Computed properties of CrIrNi (P21/m)

The starting structure is a calculated one from the Alexandria database (agm005582836).

The geometry is from r2SCAN (VASP, 450 eV cutoff) under symmetry constraints. Values from PBEsol (VASP) and the machine-learned potential MACE-MPA-0 follow a separate relaxation.

Computing times, on virtual CPUs of a shared Intel Xeon server
Method | k-points | One run
r2SCAN (VASP) | 11×10×11 | not given
r2SCAN (GPAW) | 11×10×11 | 18 min on 8 CPUs
PBEsol (VASP) | 11×10×11 | not given
MVS (VASP) | 11×10×11 | not given
MACE-MPA-0 | n/a | under 1 s on 1 CPU
PBEsol+DMFT (w2dynamics) | 8×8×8 | not given
One run is the wall time to compute the 6-atom cell from scratch, at fixed geometry with those k-points, plus any analysis of its bands, orbitals and charges, which differs between methods. DMFT's k-points and times are for primitive cells, which can have fewer atoms, and one run covers its bands and all the iterations of its loop.

The properties listed below are for a state with no moment on Cr or Ni. The density of states is a broadened average over interpolated bands, and can be 20% or more from the value at the Fermi level itself.

The crystal is monoclinic (P21/m). Its primitive cell in extended XYZ format, in Å:
6
Lattice="4.4563 0 0.0018 0 4.1699 0 -2.2254 0 3.8764" pbc="T T T"
Cr -0.37 3.127 0.683
Cr 2.6 1.042 3.196
Ni -0.34 3.127 3.279
Ni 2.571 1.042 0.599
Ir 1.926 3.127 1.947
Ir 0.305 1.042 1.931

At 0 K, MACE-MPA-0 finds no imaginary vibration in a supercell of 48 atoms.

Property | Method and value
Formation energy (eV/atom) | r2SCAN gives −0.034, PBEsol gives −0.160, MACE-MPA-0 gives −0.118
Volume per atom (Å³) | r2SCAN gives 12.01, PBEsol gives 11.87, MACE-MPA-0 gives 12.30
Bulk modulus (GPa) | MACE-MPA-0 gives 240
Density of states within 0.4 eV of E_F (states/eV per atom) | r2SCAN gives 0.83, PBEsol gives 0.88

It has no band gap in r2SCAN, and the states at the Fermi level are mainly Cr d, Ni d and Ir d. Dynamical mean-field theory (PBEsol+DMFT in w2dynamics; U = 4.5 eV and J = 0.7 eV on Cr d; U = 8.5 eV and J = 0.93 eV on Ni d) describes the paramagnet at 600 K. Such results depend on U and J. The paramagnet is a Fermi liquid. It has a mass enhancement of 1.3 and no large unscreened d moment.